Relaxed structures: GaS

In strained GaS, one Ga atom in 16 was replaced by Ge or Cd. All runs used one cell of 32 atoms, in which the atoms and the lattice normal to the strained plane relaxed.

GaS (P63/mmc), under -2.25% of biaxial strain in the (0001) plane, relaxed in PBE+D3(BJ) (VASP):
{"group": "P6_3/mmc", "cell": {"a": 3.506, "c": 15.599}, "sites": [["Ga", "4f", "1/3", "2/3", 0.6717], ["S", "4f", "1/3", "2/3", 0.0993]]}

Ge substituting for Ga in GaS (P63/mmc), under -2.25% of biaxial strain in the (0001) plane, 1 in 16, relaxed in PBE+D3(BJ) (VASP):
{"group": "P3m1", "cell": {"a": 7.012, "c": 15.605}, "sites": [["Ga", "1a", 0, 0, 0.1678], ["Ga", "1c", "2/3", "1/3", 0.6719], ["Ga", "1c", "2/3", "1/3", 0.8284], ["Ga", "3d", 0.0015, 0.5007, 0.171], ["Ga", "3d", 0.1668, 0.3335, 0.8282], ["Ga", "3d", 0.1668, 0.3337, 0.6716], ["Ga", "3d", 0.5006, 0.0013, 0.3274], ["Ge", "1a", 0, 0, 0.334], ["S", "1a", 0, 0, 0.5993], ["S", "1a", 0, 0, 0.9004], ["S", "1c", "2/3", "1/3", 0.1], ["S", "1c", "2/3", "1/3", 0.4007], ["S", "3d", 0.0002, 0.5001, 0.9008], ["S", "3d", 0.1682, 0.3365, 0.0971], ["S", "3d", 0.1724, 0.3448, 0.4038], ["S", "3d", 0.5002, 0.0003, 0.5991]]}

Cd substituting for Ga in GaS (P63/mmc), under -2.25% of biaxial strain in the (0001) plane, 1 in 16, spin-polarized, relaxed in PBE+D3(BJ) (VASP) (doubtful):
{"group": "P3m1", "cell": {"a": 7.012, "c": 15.468}, "sites": [["Cd", "1a", 0, 0, 0.3182], ["Ga", "1a", 0, 0, 0.1535], ["Ga", "1c", "2/3", "1/3", 0.6706], ["Ga", "1c", "2/3", "1/3", 0.8287], ["Ga", "3d", 0.0031, 0.5016, 0.1751], ["Ga", "3d", 0.0098, 0.5049, 0.3342], ["Ga", "3d", 0.1666, 0.3332, 0.6703], ["Ga", "3d", 0.1669, 0.3338, 0.8284], ["S", "1a", 0, 0, 0.5978], ["S", "1a", 0, 0, 0.9011], ["S", "1c", "2/3", "1/3", 0.1035], ["S", "1c", "2/3", "1/3", 0.399], ["S", "3d", 0.1704, 0.3407, 0.4071], ["S", "3d", 0.1724, 0.3448, 0.0945], ["S", "3d", 0.5001, 0.0001, 0.9015], ["S", "3d", 0.5002, 0.0003, 0.598]]}
